Relaxed structures: Ga3Al2P2As3

In Ga3Al2P2As3, every As atom was replaced by Sb or Bi. Each began in the structure of Ga3Al2P2As3, and the atoms and the lattice relaxed within its symmetry.

Ga3Al2P2As3 (R3m), relaxed in r2SCAN:
{"group": "R3m", "cell": {"a": 3.951, "c": 48.404}, "sites": [["Al", "3a", 0, 0, 0.1991], ["Al", "3a", 0, 0, 0.9985], ["As", "3a", 0, 0, 0.0493], ["As", "3a", 0, 0, 0.2499], ["As", "3a", 0, 0, 0.4507], ["Ga", "3a", 0, 0, 0.4001], ["Ga", "3a", 0, 0, 0.6008], ["Ga", "3a", 0, 0, 0.8014], ["P", "3a", 0, 0, 0.6498], ["P", "3a", 0, 0, 0.8504]]}

Ga3Al2P2As3 (R3m), relaxed in PBEsol:
{"group": "R3m", "cell": {"a": 3.946, "c": 48.33}, "sites": [["Al", "3a", 0, 0, 0.0016], ["Al", "3a", 0, 0, 0.8009], ["As", "3a", 0, 0, 0.5493], ["As", "3a", 0, 0, 0.7501], ["As", "3a", 0, 0, 0.9507], ["Ga", "3a", 0, 0, 0.1985], ["Ga", "3a", 0, 0, 0.3991], ["Ga", "3a", 0, 0, 0.5999], ["P", "3a", 0, 0, 0.1496], ["P", "3a", 0, 0, 0.3502]]}

Ga3Al2P2Sb3 (R3m), relaxed in r2SCAN:
{"group": "R3m", "cell": {"a": 4.147, "c": 51.015}, "sites": [["Al", "3a", 0, 0, 0.0046], ["Al", "3a", 0, 0, 0.8025], ["Ga", "3a", 0, 0, 0.1955], ["Ga", "3a", 0, 0, 0.3975], ["Ga", "3a", 0, 0, 0.5997], ["P", "3a", 0, 0, 0.149], ["P", "3a", 0, 0, 0.351], ["Sb", "3a", 0, 0, 0.548], ["Sb", "3a", 0, 0, 0.7502], ["Sb", "3a", 0, 0, 0.9522]]}

Ga3Al2P2Sb3 (R3m), relaxed in PBEsol:
{"group": "R3m", "cell": {"a": 4.135, "c": 50.851}, "sites": [["Al", "3a", 0, 0, 0.0046], ["Al", "3a", 0, 0, 0.8025], ["Ga", "3a", 0, 0, 0.1955], ["Ga", "3a", 0, 0, 0.3975], ["Ga", "3a", 0, 0, 0.5996], ["P", "3a", 0, 0, 0.1489], ["P", "3a", 0, 0, 0.3509], ["Sb", "3a", 0, 0, 0.5481], ["Sb", "3a", 0, 0, 0.7502], ["Sb", "3a", 0, 0, 0.9522]]}

Ga3Al2P2Bi3 (R3m), relaxed in r2SCAN:
{"group": "R3m", "cell": {"a": 4.225, "c": 52.249}, "sites": [["Al", "3a", 0, 0, 0.0059], ["Al", "3a", 0, 0, 0.8029], ["Bi", "3a", 0, 0, 0.5476], ["Bi", "3a", 0, 0, 0.7503], ["Bi", "3a", 0, 0, 0.9531], ["Ga", "3a", 0, 0, 0.194], ["Ga", "3a", 0, 0, 0.3968], ["Ga", "3a", 0, 0, 0.5996], ["P", "3a", 0, 0, 0.1485], ["P", "3a", 0, 0, 0.3513]]}

Ga3Al2P2Bi3 (R3m), relaxed in PBEsol:
{"group": "R3m", "cell": {"a": 4.213, "c": 52.119}, "sites": [["Al", "3a", 0, 0, 0.1969], ["Al", "3a", 0, 0, 0.9938], ["Bi", "3a", 0, 0, 0.0468], ["Bi", "3a", 0, 0, 0.2496], ["Bi", "3a", 0, 0, 0.4524], ["Ga", "3a", 0, 0, 0.4004], ["Ga", "3a", 0, 0, 0.6033], ["Ga", "3a", 0, 0, 0.8063], ["P", "3a", 0, 0, 0.6488], ["P", "3a", 0, 0, 0.8517]]}

Ga3Al2P2Sb3 (R3m), held on the lattice of Ga3Al2P2As3, relaxed in r2SCAN:
{"group": "R3m", "cell": {"a": 3.952, "c": 48.394}, "sites": [["Al", "3a", 0, 0, 0.0052], ["Al", "3a", 0, 0, 0.8029], ["Ga", "3a", 0, 0, 0.1951], ["Ga", "3a", 0, 0, 0.3972], ["Ga", "3a", 0, 0, 0.5997], ["P", "3a", 0, 0, 0.1481], ["P", "3a", 0, 0, 0.3503], ["Sb", "3a", 0, 0, 0.5482], ["Sb", "3a", 0, 0, 0.7506], ["Sb", "3a", 0, 0, 0.9527]]}

Ga3Al2P2Sb3 (R3m), held on the lattice of Ga3Al2P2As3, relaxed in PBEsol:
{"group": "R3m", "cell": {"a": 3.947, "c": 48.314}, "sites": [["Al", "3a", 0, 0, 0.197], ["Al", "3a", 0, 0, 0.9946], ["Ga", "3a", 0, 0, 0.4003], ["Ga", "3a", 0, 0, 0.6028], ["Ga", "3a", 0, 0, 0.8052], ["P", "3a", 0, 0, 0.6498], ["P", "3a", 0, 0, 0.8521], ["Sb", "3a", 0, 0, 0.0471], ["Sb", "3a", 0, 0, 0.2494], ["Sb", "3a", 0, 0, 0.4518]]}
